Crystal record: In3Al2As2Bi3 (Imm2)

This crystal was derived from In3Al2As2Sb3 (Imm2; itself made from InSb by substitution) by replacing Sb by Bi.

How was it computed?
We optimised the atoms and lattice with plane-wave r2SCAN in our DFT code, keeping the symmetry. For comparison we relaxed it with PBEsol (our DFT code).

Computing times, on virtual CPUs of a shared AMD EPYC server
Method | k-points | One run
r2SCAN (our DFT code) | 6×6×6 | 2.4 min on 1 CPU
PBEsol (our DFT code) | 6×6×6 | 1.7 min on 1 CPU
r2SCAN+D3(BJ) (VASP) | 6×6×6 | not given
HSE06 (our DFT code) | 3×3×3 | 70 s on 2 CPUs
One run is the wall time to compute the 10-atom cell from scratch, at fixed geometry with those k-points, plus any analysis of its bands, orbitals and charges, which differs between methods.

For the thermal conductivity, force constants were fitted to randomly displaced supercells, with k-meshes of their own, for the phonons' Boltzmann equation with three-phonon, four-phonon and isotope scattering. The crystal is perfect, ordered and at its 0 K volume, and conduction and scattering by electrons are left out. With r2SCAN or PBEsol, half of about 90 measured crystals came within a fifth and nine in ten within a factor of 2, not counting the softest and most anharmonic, for which no value is given. Where a gap was too narrow for Born charges, long-range dipole forces are left out, which in tests changed a value by up to about 10%. A random alloy can conduct several times less than an ordered one, and tens of times less if its masses differ widely. A learned potential lacks long-range dipole forces, and is typically 10 to 25% from DFT.

Where are the atoms?
The crystal is orthorhombic (Imm2). Its primitive cell in JSON:
{"lattice_angstrom": [[0.0, -4.46, 0.0], [-4.4903, 0.0, 0.0], [2.2452, -2.23, -15.8575]], "species": ["Al", "Al", "As", "As", "In", "In", "In", "Bi", "Bi", "Bi"], "fractional": [[0.9959, 0.0041, 0.0081], [0.5962, 0.4038, 0.8076], [0.2493, 0.2507, 0.5013], [0.4563, 0.0437, 0.0875], [0.409, 0.591, 0.1819], [0.7964, 0.2036, 0.4072], [0.2029, 0.7971, 0.5943], [0.8525, 0.6475, 0.2951], [0.6458, 0.8542, 0.7084], [0.0457, 0.4543, 0.9086]]}

What does the calculation predict?
Property | Method and value
Formation energy (eV/atom) | r2SCAN gives −0.156, PBEsol gives −0.008
Volume per atom (Å³) | r2SCAN gives 31.76, PBEsol gives 31.42
Mean lattice thermal conductivity at 300 K (W/(m K)) | r2SCAN gives 5.3, PBEsol gives 3.3
Bulk modulus (GPa) | PBEsol gives 46

It has no band gap in r2SCAN.

What is known of its stability?
At 0 K, r2SCAN finds no imaginary vibration at the zone centre.